Relaxed structures: ZnSO4

In ZnSO4, every Zn atom was replaced by Cu or Hg. Each began in the structure of ZnSO4, and the atoms and the lattice relaxed within its symmetry.

ZnSO4 (F-43m), unstable to distortion according to a learned potential, relaxed in PBE (VASP):
{"group": "F-43m", "cell": {"a": 7.863}, "sites": [["O", "16e", 0.1082, 0.1082, 0.1082], ["S", "4a", 0, 0, 0], ["Zn", "4c", 0.25, 0.25, 0.25]]}
